Relaxed structures: Zn2SeTe

In Zn2SeTe, one Te atom in 12 (site 4 of 4) was replaced by Br or Bi. All runs used one cell of 48 atoms, in which the atoms and the lattice relaxed.

Br substituting for Te (site 4 of 4) in Zn2SeTe (P3m1), 1 in 12, relaxed in r2SCAN:
{"group": "P31m", "cell": {"a": 7.227, "c": 27.3}, "sites": [["Br", "1a", 0, 0, 0.9805], ["Se", "1a", 0, 0, 0.2235], ["Se", "1a", 0, 0, 0.4578], ["Se", "2b", "1/3", "2/3", 0.223], ["Se", "2b", "1/3", "2/3", 0.4578], ["Se", "3c", 0, 0.3315, 0.1059], ["Se", "3c", 0, 0.3334, 0.3404], ["Te", "1a", 0, 0, 0.7145], ["Te", "2b", "1/3", "2/3", 0.7142], ["Te", "2b", "1/3", "2/3", 0.979], ["Te", "3c", 0, 0.3331, 0.5818], ["Te", "3c", 0, 0.335, 0.847], ["Zn", "1a", 0, 0, 0.134], ["Zn", "1a", 0, 0, 0.3673], ["Zn", "1a", 0, 0, 0.617], ["Zn", "1a", 0, 0, 0.879], ["Zn", "2b", "1/3", "2/3", 0.1334], ["Zn", "2b", "1/3", "2/3", 0.3673], ["Zn", "2b", "1/3", "2/3", 0.6168], ["Zn", "2b", "1/3", "2/3", 0.8824], ["Zn", "3c", 0, 0.3333, 0.4836], ["Zn", "3c", 0, 0.3337, 0.2504], ["Zn", "3c", 0, 0.3339, 0.7493], ["Zn", "3c", 0, 0.3413, 0.0177]]}

Br substituting for Te (site 4 of 4) in Zn2SeTe (P3m1), 1 in 12, relaxed in PBEsol:
{"group": "P31m", "cell": {"a": 7.178, "c": 27.088}, "sites": [["Br", "1a", 0, 0, 0.0201], ["Se", "1a", 0, 0, 0.542], ["Se", "1a", 0, 0, 0.7763], ["Se", "2b", "1/3", "2/3", 0.542], ["Se", "2b", "1/3", "2/3", 0.7769], ["Se", "3c", 0, 0.3313, 0.894], ["Se", "3c", 0, 0.3334, 0.6594], ["Te", "1a", 0, 0, 0.2856], ["Te", "2b", "1/3", "2/3", 0.0211], ["Te", "2b", "1/3", "2/3", 0.2857], ["Te", "3c", 0, 0.3332, 0.4182], ["Te", "3c", 0, 0.3349, 0.153], ["Zn", "1a", 0, 0, 0.1204], ["Zn", "1a", 0, 0, 0.3829], ["Zn", "1a", 0, 0, 0.6328], ["Zn", "1a", 0, 0, 0.866], ["Zn", "2b", "1/3", "2/3", 0.1175], ["Zn", "2b", "1/3", "2/3", 0.383], ["Zn", "2b", "1/3", "2/3", 0.6328], ["Zn", "2b", "1/3", "2/3", 0.8669], ["Zn", "3c", 0, 0.3333, 0.5164], ["Zn", "3c", 0, 0.3335, 0.2506], ["Zn", "3c", 0, 0.3338, 0.7497], ["Zn", "3c", 0, 0.3393, 0.9826]]}

Br substituting for Te (site 4 of 4) in Zn2SeTe (P3m1), 1 in 12, relaxed in HSE06:
{"group": "P31m", "cell": {"a": 7.26, "c": 27.542}, "sites": [["Br", "1a", 0, 0, 0.9816], ["Se", "1a", 0, 0, 0.2235], ["Se", "1a", 0, 0, 0.4578], ["Se", "2b", "1/3", "2/3", 0.2231], ["Se", "2b", "1/3", "2/3", 0.4579], ["Se", "3c", 0, 0.6666, 0.3408], ["Se", "3c", 0, 0.6681, 0.106], ["Te", "1a", 0, 0, 0.7144], ["Te", "2b", "1/3", "2/3", 0.7137], ["Te", "2b", "1/3", "2/3", 0.9787], ["Te", "3c", 0, 0.6637, 0.8462], ["Te", "3c", 0, 0.6672, 0.5818], ["Zn", "1a", 0, 0, 0.1343], ["Zn", "1a", 0, 0, 0.3675], ["Zn", "1a", 0, 0, 0.6173], ["Zn", "1a", 0, 0, 0.8773], ["Zn", "2b", "1/3", "2/3", 0.1338], ["Zn", "2b", "1/3", "2/3", 0.3676], ["Zn", "2b", "1/3", "2/3", 0.6167], ["Zn", "2b", "1/3", "2/3", 0.882], ["Zn", "3c", 0, 0.6586, 0.0178], ["Zn", "3c", 0, 0.6655, 0.7489], ["Zn", "3c", 0, 0.6664, 0.251], ["Zn", "3c", 0, 0.6668, 0.4842]]}

Bi substituting for Te (site 4 of 4) in Zn2SeTe (P3m1), 1 in 12, spin-polarized, relaxed in r2SCAN:
{"group": "P31m", "cell": {"a": 7.197, "c": 27.467}, "sites": [["Bi", "1a", 0, 0, 0.0236], ["Se", "1a", 0, 0, 0.5423], ["Se", "1a", 0, 0, 0.7769], ["Se", "2b", "1/3", "2/3", 0.5422], ["Se", "2b", "1/3", "2/3", 0.7761], ["Se", "3c", 0, 0.3332, 0.6593], ["Se", "3c", 0, 0.3354, 0.8935], ["Te", "1a", 0, 0, 0.286], ["Te", "2b", "1/3", "2/3", 0.0212], ["Te", "2b", "1/3", "2/3", 0.2871], ["Te", "3c", 0, 0.3327, 0.4185], ["Te", "3c", 0, 0.335, 0.155], ["Zn", "1a", 0, 0, 0.1194], ["Zn", "1a", 0, 0, 0.3819], ["Zn", "1a", 0, 0, 0.6319], ["Zn", "1a", 0, 0, 0.8669], ["Zn", "2b", "1/3", "2/3", 0.1181], ["Zn", "2b", "1/3", "2/3", 0.3829], ["Zn", "2b", "1/3", "2/3", 0.632], ["Zn", "2b", "1/3", "2/3", 0.8656], ["Zn", "3c", 0, 0.3319, 0.9826], ["Zn", "3c", 0, 0.3327, 0.749], ["Zn", "3c", 0, 0.3331, 0.5149], ["Zn", "3c", 0, 0.3352, 0.2508]]}

Bi substituting for Te (site 4 of 4) in Zn2SeTe (P3m1), 1 in 12, spin-polarized, relaxed in PBEsol:
{"group": "P31m", "cell": {"a": 7.145, "c": 27.288}, "sites": [["Bi", "1a", 0, 0, 0.9764], ["Se", "1a", 0, 0, 0.223], ["Se", "1a", 0, 0, 0.4578], ["Se", "2b", "1/3", "2/3", 0.224], ["Se", "2b", "1/3", "2/3", 0.4579], ["Se", "3c", 0, 0.6645, 0.1065], ["Se", "3c", 0, 0.6669, 0.3408], ["Te", "1a", 0, 0, 0.7141], ["Te", "2b", "1/3", "2/3", 0.7127], ["Te", "2b", "1/3", "2/3", 0.9787], ["Te", "3c", 0, 0.6647, 0.845], ["Te", "3c", 0, 0.6676, 0.5815], ["Zn", "1a", 0, 0, 0.1328], ["Zn", "1a", 0, 0, 0.368], ["Zn", "1a", 0, 0, 0.6184], ["Zn", "1a", 0, 0, 0.8805], ["Zn", "2b", "1/3", "2/3", 0.1342], ["Zn", "2b", "1/3", "2/3", 0.3679], ["Zn", "2b", "1/3", "2/3", 0.6171], ["Zn", "2b", "1/3", "2/3", 0.8823], ["Zn", "3c", 0, 0.6644, 0.7495], ["Zn", "3c", 0, 0.6669, 0.485], ["Zn", "3c", 0, 0.6674, 0.2509], ["Zn", "3c", 0, 0.6677, 0.0173]]}
